Relaxed structures: CdIn2S4

Shear strain was applied to CdIn2S4 between [001] and [100]. The strain is the decrease of the right angle between them, in hundredths of a radian. Only the atoms relaxed in the strained cells.

CdIn2S4 (I-42m), +1.5% shear strain between [001] and [100], relaxed in r2SCAN:
{"group": "C2", "cell": {"a": 12.844, "b": 5.587, "c": 5.587, "beta": 114.92}, "sites": [["Cd", "2a", 0, 0.9974, 0], ["In", "4c", 0.25, 0.9992, 0.7488], ["S", "4c", 0.1208, 0.733, 0.3908], ["S", "4c", 0.1222, 0.2691, 0.856]]}

CdIn2S4 (I-42m), +1.5% shear strain between [001] and [100], relaxed in PBEsol:
{"group": "C2", "cell": {"a": 12.62, "b": 5.536, "c": 5.536, "beta": 115.15}, "sites": [["Cd", "2a", 0, 0.9976, 0], ["In", "4c", 0.25, 0.999, 0.7487], ["S", "4c", 0.1173, 0.728, 0.3922], ["S", "4c", 0.1188, 0.2742, 0.8476]]}

CdIn2S4 (I-42m), +3% shear strain between [001] and [100], relaxed in r2SCAN:
{"group": "C2", "cell": {"a": 12.769, "b": 5.587, "c": 5.587, "beta": 114.22}, "sites": [["Cd", "2a", 0, 0.9949, 0], ["In", "4c", 0.25, 0.9982, 0.7475], ["S", "4c", 0.1201, 0.7341, 0.3919], ["S", "4c", 0.1229, 0.2702, 0.8586]]}

CdIn2S4 (I-42m), +3% shear strain between [001] and [100], relaxed in PBEsol:
{"group": "C2", "cell": {"a": 12.546, "b": 5.536, "c": 5.536, "beta": 114.45}, "sites": [["Cd", "2a", 0, 0.9952, 0], ["In", "4c", 0.25, 0.998, 0.7474], ["S", "4c", 0.1165, 0.7291, 0.3932], ["S", "4c", 0.1196, 0.2752, 0.8503]]}

CdIn2S4 (I-42m), +4.5% shear strain between [001] and [100], relaxed in r2SCAN:
{"group": "C2", "cell": {"a": 12.694, "b": 5.587, "c": 5.588, "beta": 113.51}, "sites": [["Cd", "2a", 0, 0.9924, 0], ["In", "4c", 0.25, 0.9973, 0.7463], ["S", "4c", 0.1195, 0.7353, 0.393], ["S", "4c", 0.1236, 0.2712, 0.8612]]}

CdIn2S4 (I-42m), +4.5% shear strain between [001] and [100], relaxed in PBEsol:
{"group": "C2", "cell": {"a": 12.472, "b": 5.536, "c": 5.537, "beta": 113.75}, "sites": [["Cd", "2a", 0, 0.9928, 0], ["In", "4c", 0.2499, 0.997, 0.7462], ["S", "4c", 0.1158, 0.7302, 0.3942], ["S", "4c", 0.1203, 0.2763, 0.853]]}
